Crystal record: Gd4Co7Ge6 (Im-3m)

The starting structure is that of Sc4Rh7Ge6 (Im-3m), with Sc replaced by Gd, and Rh replaced by Co.

VASP relaxed the atoms and the lattice in PBE+U, with PBE PAW potentials (Co, Ge_d, Gd), a 520 eV cutoff, Gaussian smearing of 0.1 eV, U = 6 eV on Gd f and 5×5×5 k-points along the computed cell's own vectors. The spins are collinear and spin–orbit coupling is left out, so no moment has an orbital part. An atom's moment is the part within a sphere round it, so the atoms' moments needn't add up to the cell's. In a test, such moments on V to Ni lay typically 0.2 to 0.4 μB from measured ordered moments.

Computing times, on virtual CPUs of a shared Intel Xeon server
Method | k-points | Work | Runs | Total CPU time
PBE+U (VASP) | 5×5×5 | 1 cell of 17 atoms, relaxed | 4 | 7 h
A total includes any relaxation, mostly from another method's geometry, and further runs for band edges, spin states, other properties or references, whose cells and meshes can differ.

The PBE+U formation energy is against the pure elements, each relaxed by the same method, and has no fitted corrections. In a test on known compounds, such values lay typically 0.05 eV per atom from measured enthalpies, and over 0.18 in one case of ten. It doesn't show whether the crystal is stable against other compounds.

The crystal is cubic (Im-3m). Its 17-atom cell in POSCAR format:
Gd4Co7Ge6
1.0
-4.101 4.101 4.101
4.101 -4.101 4.101
4.101 4.101 -4.101
Co Ge Gd
7 6 4
Direct
0.75 0.25 0.5
0.5 0.25 0.75
0.5 0.75 0.25
0.25 0.5 0.75
0.75 0.5 0.25
0.25 0.75 0.5
0 0 0
0.3311 0.3311 0
0 0.3311 0.3311
0 0.6689 0.6689
0.6689 0 0.6689
0.3311 0 0.3311
0.6689 0.6689 0
0.5 0.5 0.5
0 0 0.5
0.5 0 0
0 0.5 0

Spin moments in μB, in the same order of atoms:
PBE+U: −0.08 −0.08 −0.08 −0.08 −0.08 −0.08 0.70 −0.01 −0.01 −0.01 −0.01 −0.01 −0.01 6.90 6.90 6.90 6.90

Net spin moment of the 17-atom cell: PBE+U gives 28.99 μB
Formation energy: PBE+U gives −0.487 eV/atom
Volume: PBE+U gives 16.23 Å³ per atom

In PBE+U the state given has parallel spins, and no gap or one of under 0.1 eV. Its spins started with sizes of 2.5 μB on Co and 7 μB on Gd. The crystal was first relaxed from a start with the spin of Gd opposed to those of the 3d metals, and two other patterns of signs were then tried at that geometry. Both ended with much the same moments as the first. An order that wasn't tried may lie lower. The relaxation kept the symmetry of the atoms and their starting spins. Any distortions of under 0.02 Å were then averaged out.